Relaxed structures: HfZrPtS6

Biaxial strain was applied to HfZrPtS6 in the (0001) plane. Positive strain is tensile. The atoms and the rest of the lattice relaxed, so that the only stress is the imposed one.

HfZrPtS6 (P3m1), relaxed in HSE06+D3(BJ) (our DFT code):
{"group": "P3m1", "cell": {"a": 3.571, "c": 16.27}, "sites": [["Hf", "1a", 0, 0, 0.3255], ["Pt", "1a", 0, 0, 0.9994], ["S", "1b", "1/3", "2/3", 0.0721], ["S", "1b", "1/3", "2/3", 0.4149], ["S", "1b", "1/3", "2/3", 0.7653], ["S", "1c", "2/3", "1/3", 0.2361], ["S", "1c", "2/3", "1/3", 0.5848], ["S", "1c", "2/3", "1/3", 0.9268], ["Zr", "1a", 0, 0, 0.675]]}

HfZrPtS6 (P3m1), relaxed in LDA (SIESTA):
{"group": "P3m1", "cell": {"a": 3.548, "c": 16.014}, "sites": [["Hf", "1a", 0, 0, 0.3252], ["Pt", "1a", 0, 0, 0.9999], ["S", "1b", "1/3", "2/3", 0.0755], ["S", "1b", "1/3", "2/3", 0.4154], ["S", "1b", "1/3", "2/3", 0.7676], ["S", "1c", "2/3", "1/3", 0.2345], ["S", "1c", "2/3", "1/3", 0.5827], ["S", "1c", "2/3", "1/3", 0.9243], ["Zr", "1a", 0, 0, 0.6749]]}

HfZrPtS6 (P3m1), +0.75% biaxial strain in the (0001) plane, relaxed in r2SCAN+D3(BJ) (our DFT code):
{"group": "P3m1", "cell": {"a": 3.636, "c": 16.826}, "sites": [["Hf", "1a", 0, 0, 0.3258], ["Pt", "1a", 0, 0, 0.9997], ["S", "1b", "1/3", "2/3", 0.0698], ["S", "1b", "1/3", "2/3", 0.4109], ["S", "1b", "1/3", "2/3", 0.7612], ["S", "1c", "2/3", "1/3", 0.2406], ["S", "1c", "2/3", "1/3", 0.5879], ["S", "1c", "2/3", "1/3", 0.9296], ["Zr", "1a", 0, 0, 0.6745]]}

HfZrPtS6 (P3m1), +0.75% biaxial strain in the (0001) plane, relaxed in rVV10 (our DFT code):
{"group": "P3m1", "cell": {"a": 3.684, "c": 16.759}, "sites": [["Hf", "1a", 0, 0, 0.3259], ["Pt", "1a", 0, 0, 0.9999], ["S", "1b", "1/3", "2/3", 0.0721], ["S", "1b", "1/3", "2/3", 0.4122], ["S", "1b", "1/3", "2/3", 0.762], ["S", "1c", "2/3", "1/3", 0.2394], ["S", "1c", "2/3", "1/3", 0.5867], ["S", "1c", "2/3", "1/3", 0.9276], ["Zr", "1a", 0, 0, 0.6742]]}

HfZrPtS6 (P3m1), +0.75% biaxial strain in the (0001) plane, relaxed in HSE06+D3(BJ) (our DFT code):
{"group": "P3m1", "cell": {"a": 3.597, "c": 16.192}, "sites": [["Hf", "1a", 0, 0, 0.3252], ["Pt", "1a", 0, 0, 0.9995], ["S", "1b", "1/3", "2/3", 0.0716], ["S", "1b", "1/3", "2/3", 0.4143], ["S", "1b", "1/3", "2/3", 0.7653], ["S", "1c", "2/3", "1/3", 0.2361], ["S", "1c", "2/3", "1/3", 0.5854], ["S", "1c", "2/3", "1/3", 0.9274], ["Zr", "1a", 0, 0, 0.6752]]}

HfZrPtS6 (P3m1), +0.75% biaxial strain in the (0001) plane, relaxed in LDA (SIESTA):
{"group": "P3m1", "cell": {"a": 3.575, "c": 15.927}, "sites": [["Hf", "1a", 0, 0, 0.3249], ["Pt", "1a", 0, 0, 0.9998], ["S", "1b", "1/3", "2/3", 0.0748], ["S", "1b", "1/3", "2/3", 0.4149], ["S", "1b", "1/3", "2/3", 0.7677], ["S", "1c", "2/3", "1/3", 0.2346], ["S", "1c", "2/3", "1/3", 0.5834], ["S", "1c", "2/3", "1/3", 0.9247], ["Zr", "1a", 0, 0, 0.6753]]}

HfZrPtS6 (P3m1), +1.5% biaxial strain in the (0001) plane, relaxed in r2SCAN+D3(BJ) (our DFT code):
{"group": "P3m1", "cell": {"a": 3.663, "c": 16.739}, "sites": [["Hf", "1a", 0, 0, 0.3255], ["Pt", "1a", 0, 0, 0.9997], ["S", "1b", "1/3", "2/3", 0.0693], ["S", "1b", "1/3", "2/3", 0.4103], ["S", "1b", "1/3", "2/3", 0.7612], ["S", "1c", "2/3", "1/3", 0.2405], ["S", "1c", "2/3", "1/3", 0.5886], ["S", "1c", "2/3", "1/3", 0.9301], ["Zr", "1a", 0, 0, 0.6748]]}

HfZrPtS6 (P3m1), +1.5% biaxial strain in the (0001) plane, relaxed in rVV10 (our DFT code):
{"group": "P3m1", "cell": {"a": 3.712, "c": 16.665}, "sites": [["Hf", "1a", 0, 0, 0.3256], ["Pt", "1a", 0, 0, 0.9999], ["S", "1b", "1/3", "2/3", 0.0717], ["S", "1b", "1/3", "2/3", 0.4117], ["S", "1b", "1/3", "2/3", 0.762], ["S", "1c", "2/3", "1/3", 0.2394], ["S", "1c", "2/3", "1/3", 0.5872], ["S", "1c", "2/3", "1/3", 0.9281], ["Zr", "1a", 0, 0, 0.6745]]}

HfZrPtS6 (P3m1), +1.5% biaxial strain in the (0001) plane, relaxed in HSE06+D3(BJ) (our DFT code):
{"group": "P3m1", "cell": {"a": 3.624, "c": 16.112}, "sites": [["Hf", "1a", 0, 0, 0.3249], ["Pt", "1a", 0, 0, 0.9995], ["S", "1b", "1/3", "2/3", 0.0711], ["S", "1b", "1/3", "2/3", 0.4137], ["S", "1b", "1/3", "2/3", 0.7652], ["S", "1c", "2/3", "1/3", 0.236], ["S", "1c", "2/3", "1/3", 0.586], ["S", "1c", "2/3", "1/3", 0.928], ["Zr", "1a", 0, 0, 0.6756]]}

HfZrPtS6 (P3m1), +1.5% biaxial strain in the (0001) plane, relaxed in LDA (SIESTA):
{"group": "P3m1", "cell": {"a": 3.602, "c": 15.841}, "sites": [["Hf", "1a", 0, 0, 0.3247], ["Pt", "1a", 0, 0, 0.9999], ["S", "1b", "1/3", "2/3", 0.0744], ["S", "1b", "1/3", "2/3", 0.4142], ["S", "1b", "1/3", "2/3", 0.7676], ["S", "1c", "2/3", "1/3", 0.2346], ["S", "1c", "2/3", "1/3", 0.5839], ["S", "1c", "2/3", "1/3", 0.9253], ["Zr", "1a", 0, 0, 0.6754]]}

HfZrPtS6 (P3m1), +2.25% biaxial strain in the (0001) plane, relaxed in r2SCAN+D3(BJ) (our DFT code):
{"group": "P3m1", "cell": {"a": 3.69, "c": 16.651}, "sites": [["Hf", "1a", 0, 0, 0.3251], ["Pt", "1a", 0, 0, 0.9997], ["S", "1b", "1/3", "2/3", 0.0689], ["S", "1b", "1/3", "2/3", 0.4097], ["S", "1b", "1/3", "2/3", 0.7613], ["S", "1c", "2/3", "1/3", 0.2405], ["S", "1c", "2/3", "1/3", 0.5892], ["S", "1c", "2/3", "1/3", 0.9306], ["Zr", "1a", 0, 0, 0.6751]]}

HfZrPtS6 (P3m1), +2.25% biaxial strain in the (0001) plane, relaxed in rVV10 (our DFT code):
{"group": "P3m1", "cell": {"a": 3.739, "c": 16.569}, "sites": [["Hf", "1a", 0, 0, 0.3253], ["Pt", "1a", 0, 0, 0.9999], ["S", "1b", "1/3", "2/3", 0.0713], ["S", "1b", "1/3", "2/3", 0.4111], ["S", "1b", "1/3", "2/3", 0.762], ["S", "1c", "2/3", "1/3", 0.2394], ["S", "1c", "2/3", "1/3", 0.5878], ["S", "1c", "2/3", "1/3", 0.9285], ["Zr", "1a", 0, 0, 0.6747]]}

HfZrPtS6 (P3m1), +2.25% biaxial strain in the (0001) plane, relaxed in HSE06+D3(BJ) (our DFT code):
{"group": "P3m1", "cell": {"a": 3.651, "c": 16.03}, "sites": [["Hf", "1a", 0, 0, 0.3246], ["Pt", "1a", 0, 0, 0.9996], ["S", "1b", "1/3", "2/3", 0.0706], ["S", "1b", "1/3", "2/3", 0.413], ["S", "1b", "1/3", "2/3", 0.7652], ["S", "1c", "2/3", "1/3", 0.236], ["S", "1c", "2/3", "1/3", 0.5866], ["S", "1c", "2/3", "1/3", 0.9285], ["Zr", "1a", 0, 0, 0.6759]]}

HfZrPtS6 (P3m1), +2.25% biaxial strain in the (0001) plane, relaxed in LDA (SIESTA):
{"group": "P3m1", "cell": {"a": 3.628, "c": 15.759}, "sites": [["Hf", "1a", 0, 0, 0.3243], ["Pt", "1a", 0, 0, 0.9997], ["S", "1b", "1/3", "2/3", 0.0737], ["S", "1b", "1/3", "2/3", 0.4135], ["S", "1b", "1/3", "2/3", 0.7677], ["S", "1c", "2/3", "1/3", 0.2346], ["S", "1c", "2/3", "1/3", 0.5847], ["S", "1c", "2/3", "1/3", 0.9258], ["Zr", "1a", 0, 0, 0.6759]]}

HfZrPtS6 (P3m1), +2.25% biaxial strain in the (0001) plane, other dimensions held, relaxed in r2SCAN+D3(BJ) (our DFT code):
{"group": "P3m1", "cell": {"a": 3.69, "c": 16.911}, "sites": [["Hf", "1a", 0, 0, 0.3253], ["Pt", "1a", 0, 0, 0.9996], ["S", "1b", "1/3", "2/3", 0.0679], ["S", "1b", "1/3", "2/3", 0.4087], ["S", "1b", "1/3", "2/3", 0.76], ["S", "1c", "2/3", "1/3", 0.2418], ["S", "1c", "2/3", "1/3", 0.5903], ["S", "1c", "2/3", "1/3", 0.9314], ["Zr", "1a", 0, 0, 0.6751]]}

HfZrPtS6 (P3m1), +2.25% biaxial strain in the (0001) plane, other dimensions held, relaxed in rVV10 (our DFT code):
{"group": "P3m1", "cell": {"a": 3.739, "c": 16.855}, "sites": [["Hf", "1a", 0, 0, 0.3254], ["Pt", "1a", 0, 0, 0.9998], ["S", "1b", "1/3", "2/3", 0.0702], ["S", "1b", "1/3", "2/3", 0.4099], ["S", "1b", "1/3", "2/3", 0.7606], ["S", "1c", "2/3", "1/3", 0.2408], ["S", "1c", "2/3", "1/3", 0.589], ["S", "1c", "2/3", "1/3", 0.9294], ["Zr", "1a", 0, 0, 0.6747]]}

HfZrPtS6 (P3m1), +2.25% biaxial strain in the (0001) plane, other dimensions held, relaxed in HSE06+D3(BJ) (our DFT code):
{"group": "P3m1", "cell": {"a": 3.651, "c": 16.269}, "sites": [["Hf", "1a", 0, 0, 0.3248], ["Pt", "1a", 0, 0, 0.9995], ["S", "1b", "1/3", "2/3", 0.0697], ["S", "1b", "1/3", "2/3", 0.4122], ["S", "1b", "1/3", "2/3", 0.7639], ["S", "1c", "2/3", "1/3", 0.2374], ["S", "1c", "2/3", "1/3", 0.5875], ["S", "1c", "2/3", "1/3", 0.9293], ["Zr", "1a", 0, 0, 0.6756]]}

HfZrPtS6 (P3m1), +2.25% biaxial strain in the (0001) plane, other dimensions held, relaxed in LDA (SIESTA):
{"group": "P3m1", "cell": {"a": 3.628, "c": 16.01}, "sites": [["Hf", "1a", 0, 0, 0.324], ["Pt", "1a", 0, 0, 0.9997], ["S", "1b", "1/3", "2/3", 0.0727], ["S", "1b", "1/3", "2/3", 0.4121], ["S", "1b", "1/3", "2/3", 0.7667], ["S", "1c", "2/3", "1/3", 0.2356], ["S", "1c", "2/3", "1/3", 0.5862], ["S", "1c", "2/3", "1/3", 0.9266], ["Zr", "1a", 0, 0, 0.6762]]}
